Relaxed structures: Zr4SiC2

One point defect at a time was put into Zr4SiC2: Si vacancy; C interstitial. The perfect cell has 28 atoms. Its lattice was held, and the atoms relaxed.

Zr4SiC2 (P21/m), relaxed in r2SCAN:
{"group": "P2_1/m", "cell": {"a": 3.443, "b": 11.708, "c": 5.88, "beta": 107.02}, "sites": [["C", "4f", 0.3636, 0.0612, 0.7273], ["Si", "2e", 0.1081, 0.25, 0.2162], ["Zr", "2a", 0, 0, 0], ["Zr", "2e", 0.4283, 0.25, 0.8568], ["Zr", "4f", 0.2646, 0.6089, 0.5292]]}

Zr4SiC2 (P21/m), relaxed in PBEsol:
{"group": "P2_1/m", "cell": {"a": 3.4, "b": 11.612, "c": 5.835, "beta": 106.94}, "sites": [["C", "4f", 0.3639, 0.5613, 0.7278], ["Si", "2e", 0.1084, 0.75, 0.2167], ["Zr", "2a", 0, 0, 0], ["Zr", "2e", 0.428, 0.75, 0.8557], ["Zr", "4f", 0.2647, 0.1088, 0.5295]]}

A neutral Si vacancy in Zr4SiC2 (P21/m), 28-atom cell, relaxed in r2SCAN:
27
Lattice="-1.7215 5.622 0 6.8859 0 0 -3.443 0 -11.7077" pbc="T T T"
Zr -1.715 5.62 -11.7
C -0.003 4.08 -10.976
C -3.44 4.079 -10.946
Zr 1.747 2.639 -10.407
Zr -1.735 2.662 -10.397
Si 0.016 1.209 -8.781
Zr 0.136 4.914 -8.781
Zr -3.593 4.979 -8.781
Zr 1.747 2.639 -7.155
Zr -1.735 2.662 -7.165
C -0.003 4.08 -6.585
C 3.446 4.079 -6.615
Zr -1.715 5.62 -5.861
Zr 1.704 5.578 -5.751
C -1.723 1.531 -5.172
C 1.72 1.519 -5.151
Zr 0 2.952 -4.613
Zr 3.443 2.962 -4.602
Zr 1.721 0.811 -2.92
Zr 5.164 0.811 -2.934
Si -1.722 4.383 -2.913
Si 1.721 4.383 -2.941
Zr 0 2.962 -1.252
Zr 3.443 2.952 -1.24
C 1.72 1.531 -0.682
C 5.163 1.519 -0.703
Zr -1.739 5.578 -0.103

A neutral Si vacancy in Zr4SiC2 (P21/m), 28-atom cell, relaxed in PBEsol:
27
Lattice="-1.7002 5.5822 0 6.8008 0 0 -3.4004 0 -11.6117" pbc="T T T"
Zr -1.695 5.579 -11.601
C -3.4 4.059 -10.851
C 0 4.051 -10.876
Zr -1.714 2.64 -10.304
Zr 1.726 2.613 -10.316
Si 0.015 1.193 -8.709
Zr -3.553 4.943 -8.709
Zr 0.141 4.883 -8.709
Zr -1.714 2.64 -7.114
Zr 1.726 2.613 -7.101
C 3.401 4.059 -6.567
C 0 4.051 -6.541
Zr -1.695 5.579 -5.816
Zr 1.686 5.538 -5.705
C -1.703 1.517 -5.133
C 1.699 1.506 -5.111
Zr -0.001 2.933 -4.582
Zr 3.401 2.943 -4.572
Zr 1.699 0.815 -2.895
Zr 5.1 0.815 -2.911
Si -1.701 4.349 -2.891
Si 1.7 4.349 -2.915
Zr 0 2.943 -1.234
Zr 3.399 2.933 -1.224
C 1.697 1.517 -0.672
C 5.1 1.506 -0.695
Zr -1.715 5.538 -0.101

A neutral C interstitial in Zr4SiC2 (P21/m), 28-atom cell, relaxed in r2SCAN:
29
Lattice="-1.7215 5.622 0 6.8859 0 0 -3.443 0 -11.7077" pbc="T T T"
Zr 0.064 0.001 -11.639
Zr -5.102 5.61 -11.643
C -3.376 4.157 -11.058
C 0.059 4.09 -10.936
Zr -1.721 2.621 -10.351
Zr 1.835 2.659 -10.365
Si 3.442 0.981 -8.724
Si 0.109 1.3 -8.724
C -3.41 2.761 -8.724
Zr -0.023 4.752 -8.724
Zr -3.292 4.866 -8.724
Zr -1.721 2.621 -7.096
Zr 1.835 2.659 -7.083
C 0.059 4.09 -6.511
C 3.51 4.157 -6.39
Zr 0.064 0.001 -5.809
Zr 1.784 5.61 -5.805
C -1.661 1.535 -5.065
C 1.782 1.534 -5.065
Zr 0.051 2.968 -4.547
Zr 3.511 2.967 -4.502
Zr 1.781 0.806 -2.88
Zr 5.224 0.806 -2.86
Si -1.661 4.399 -2.861
Si 1.782 4.399 -2.879
Zr 0.068 2.967 -1.237
Zr 3.494 2.968 -1.193
C 1.782 1.535 -0.675
C 5.225 1.534 -0.674

A neutral C interstitial in Zr4SiC2 (P21/m), 28-atom cell, relaxed in PBEsol:
29
Lattice="-1.7002 5.5822 0 6.8008 0 0 -3.4004 0 -11.6117" pbc="T T T"
Zr -5.043 5.571 -11.551
Zr 0.065 0.004 -11.547
C -3.333 4.126 -10.95
C 0.056 4.059 -10.845
Zr -1.696 2.599 -10.267
Zr 1.81 2.641 -10.279
Si 3.388 0.977 -8.652
Si 0.113 1.287 -8.652
C -3.364 2.758 -8.652
Zr -0.021 4.704 -8.652
Zr -3.254 4.844 -8.652
Zr -1.696 2.599 -7.037
Zr 1.81 2.641 -7.025
C 0.056 4.059 -6.459
C 3.468 4.126 -6.355
Zr 0.065 0.004 -5.758
Zr 1.758 5.571 -5.753
C -1.64 1.52 -5.021
C 1.761 1.52 -5.023
Zr 0.051 2.949 -4.508
Zr 3.467 2.948 -4.471
Zr 1.759 0.805 -2.854
Si 1.76 4.365 -2.856
Zr 5.16 0.805 -2.838
Si -1.641 4.365 -2.837
Zr 0.067 2.948 -1.222
Zr 3.452 2.949 -1.185
C 1.761 1.52 -0.672
C 5.162 1.52 -0.669
